Relaxed structures: SnSi2Ge3

In SnSi2Ge3, one Si atom in 12 (site 2 of 3) was replaced by B, Al or Ga. All runs used one cell of 36 atoms, in which the atoms and the lattice relaxed.

SnSi2Ge3 (Cm), relaxed in PBE:
{"group": "Cm", "cell": {"a": 7.097, "b": 12.348, "c": 7.095, "beta": 109.44}, "sites": [["Ge", "2a", 0.1902, 0, 0.6364], ["Ge", "2a", 0.2068, 0.5, 0.1294], ["Ge", "4b", 0.2003, 0.1679, 0.1032], ["Ge", "4b", 0.2202, 0.3454, 0.6396], ["Si", "2a", 0.3293, 0, 0.9993], ["Si", "2a", 0.3301, 0.5, 0.5018], ["Si", "4b", 0.3317, 0.3364, 0.0003], ["Sn", "4b", 0.3292, 0.1683, 0.4995]]}

B substituting for Si (site 2 of 3) in SnSi2Ge3 (Cm), 1 in 12, relaxed in PBE:
36
Lattice="6.112 6.0989 -2.8884 6.1067 -6.1042 -2.8884 0.0273 0 -11.4956" pbc="T T T"
Sn 10.218 -1.993 -14.394
Ge 6.249 0.007 -13.039
Ge 6.251 4.113 -13.039
Ge 6.125 -4.041 -12.943
Ge 10.085 0.166 -12.938
Si 4.087 -4.04 -11.501
Sn 4.11 0.011 -11.506
Si 8.171 0.09 -11.473
Si 8.173 4.029 -11.473
Ge 8.265 -1.998 -10.152
Ge 3.975 -2.147 -10.05
Ge 4.156 2.061 -9.895
Ge 8.356 2.059 -9.911
Sn 6.126 -6.047 -8.584
Sn 6.127 -2.035 -8.584
Si 10.185 -1.987 -8.634
Si 2.083 2.062 -8.623
Si 6.205 2.06 -8.629
Ge 10.292 0.222 -7.44
Ge 2.156 0.018 -7.263
Ge 5.997 0.173 -7.187
Ge 5.998 3.947 -7.187
Ge 5.903 -4.041 -6.896
B 4.091 -4.04 -5.752
Si 8.063 -4.042 -5.791
Sn 8.206 0.019 -5.808
Si 4.077 0.005 -5.745
Ge 4.181 -2.204 -4.552
Ge 8.033 -2.151 -4.344
Ge 4.013 2.061 -4.309
Ge 8.142 2.059 -4.179
Si 6.073 -6.027 -2.941
Si 6.075 -2.055 -2.941
Sn 2.095 -1.999 -2.92
Si 6.088 2.06 -2.887
Ge 1.925 0.171 -1.456

Al substituting for Si (site 2 of 3) in SnSi2Ge3 (Cm), 1 in 12, relaxed in PBE:
36
Lattice="6.1716 6.1667 -2.8943 6.1662 -6.1721 -2.8943 0.0053 0 -11.5659" pbc="T T T"
Sn 10.292 -2.007 -14.462
Si 6.205 2.083 -14.466
Ge 6.295 0.01 -13.104
Ge 6.297 4.156 -13.104
Ge 6.132 -4.086 -12.991
Ge 10.175 0.181 -12.998
Si 4.102 -4.085 -11.557
Si 8.212 -4.087 -11.562
Sn 4.124 0.003 -11.567
Si 8.215 0.076 -11.576
Si 8.217 4.088 -11.576
Ge 8.35 -2.005 -10.216
Ge 4.005 -2.184 -10.103
Ge 8.16 2.082 -10.12
Ge 4.097 2.084 -9.964
Sn 6.202 -2.022 -8.67
Si 6.142 2.083 -8.694
Ge 2.182 0.003 -7.321
Ge 10.404 -0.026 -7.32
Ge 6.055 0.176 -7.233
Ge 6.056 3.99 -7.233
Ge 6.225 -4.086 -7.058
Al 4.092 -4.085 -5.784
Sn 0.034 0.022 -5.775
Sn 8.245 -0.012 -5.792
Si 4.12 0.075 -5.772
Si 4.122 4.093 -5.772
Ge 4.235 -1.978 -4.426
Ge 8.088 -2.185 -4.325
Ge 4.123 2.084 -4.321
Ge 8.255 2.082 -4.201
Si 6.141 -6.117 -2.889
Si 6.143 -2.056 -2.889
Sn 2.076 -1.99 -2.897
Si 2.09 2.085 -2.895
Ge 1.92 0.183 -1.431

Ga substituting for Si (site 2 of 3) in SnSi2Ge3 (Cm), 1 in 12, relaxed in PBE:
36
Lattice="6.169 6.164 -2.8964 6.1636 -6.1693 -2.8964 0.0089 0 -11.5666" pbc="T T T"
Sn 10.291 -2.008 -14.466
Si 6.203 2.082 -14.467
Ge 6.294 0.011 -13.107
Ge 6.296 4.153 -13.107
Ge 6.134 -4.084 -12.994
Ge 10.173 0.18 -13.003
Si 4.104 -4.083 -11.559
Si 8.214 -4.085 -11.565
Sn 4.125 0.004 -11.569
Si 8.217 0.076 -11.578
Si 8.219 4.087 -11.578
Ge 8.349 -2.005 -10.219
Ge 4.006 -2.182 -10.107
Ge 8.173 2.081 -10.116
Ge 4.103 2.083 -9.964
Sn 6.2 -2.02 -8.673
Si 6.148 2.082 -8.693
Ge 2.183 0.003 -7.323
Ge 10.396 -0.016 -7.327
Ge 6.054 0.175 -7.234
Ge 6.055 3.989 -7.234
Ge 6.213 -4.084 -7.063
Ga 4.095 -4.083 -5.785
Si 8.246 -4.085 -5.792
Sn 0.035 0.02 -5.777
Sn 8.242 -0.01 -5.793
Si 4.119 0.072 -5.775
Si 4.121 4.095 -5.775
Ge 4.229 -1.988 -4.43
Ge 8.085 -2.184 -4.329
Ge 4.118 2.083 -4.322
Ge 8.249 2.081 -4.202
Si 6.139 -6.112 -2.893
Si 6.141 -2.057 -2.893
Sn 2.075 -1.991 -2.897
Ge 1.92 0.183 -1.433
